Relaxed structures: MgTi2O5

Films of MgTi2O5 with (001) faces were cut to different thicknesses. Each has the bulk's composition, and bare surfaces. The in-plane lattice was held at the bulk's, and all atoms relaxed.

The (001) surface of MgTi2O5 (Cmcm), 5.0 Å film, relaxed in r2SCAN (VASP):
8
Lattice="5.2108 -0.0027 0 -1.3393 3.4904 0 0 0 16.7578" pbc="T T F"
O 2.968 1.139 6.349
Ti 2.695 3.036 6.671
O 0.368 0.141 6.983
Mg 1.661 0.637 8.379
O 1.848 2.711 8.379
O 0.368 0.141 9.774
Ti 2.695 3.036 10.087
O 2.968 1.139 10.408

The (001) surface of MgTi2O5 (Cmcm), 10.0 Å film, relaxed in r2SCAN (VASP):
16
Lattice="5.2108 -0.0027 0 -1.3393 3.4904 0 0 0 21.7536" pbc="T T F"
O 2.891 1.109 6.409
Ti 2.642 3.016 6.712
O 0.323 0.124 6.968
Mg 1.695 0.65 8.248
O 1.838 2.708 8.408
O 0.416 0.16 9.739
O 2.848 1.093 10.259
Ti 2.65 3.019 10.26
Ti 1.222 0.469 11.494
O 1.024 2.395 11.495
O 3.455 3.328 12.015
O 2.033 0.78 13.346
Mg 2.176 2.837 13.506
O 3.549 3.364 14.786
Ti 1.229 0.472 15.041
O 0.981 2.379 15.345

The (001) surface of MgTi2O5 (Cmcm), 15.0 Å film, relaxed in r2SCAN (VASP):
24
Lattice="5.2108 -0.0027 0 -1.3393 3.4904 0 0 0 26.7494" pbc="T T F"
O 2.912 1.117 6.401
Ti 2.663 3.024 6.705
O 0.342 0.131 6.967
Mg 1.713 0.657 8.251
O 1.857 2.715 8.4
O 0.439 0.168 9.739
Ti 2.679 3.03 10.237
O 2.866 1.1 10.262
Ti 1.238 0.475 11.53
O 1.044 2.403 11.506
O 3.468 3.333 12.008
O 1.995 0.766 13.375
Mg 2.106 2.81 13.375
O 3.468 3.333 14.741
Ti 1.238 0.475 15.219
O 1.044 2.403 15.243
O 2.866 1.1 16.487
Ti 2.679 3.03 16.512
O 0.439 0.168 17.01
O 1.857 2.715 18.349
Mg 1.713 0.657 18.498
O 0.342 0.131 19.783
Ti 2.663 3.024 20.045
O 2.912 1.117 20.348
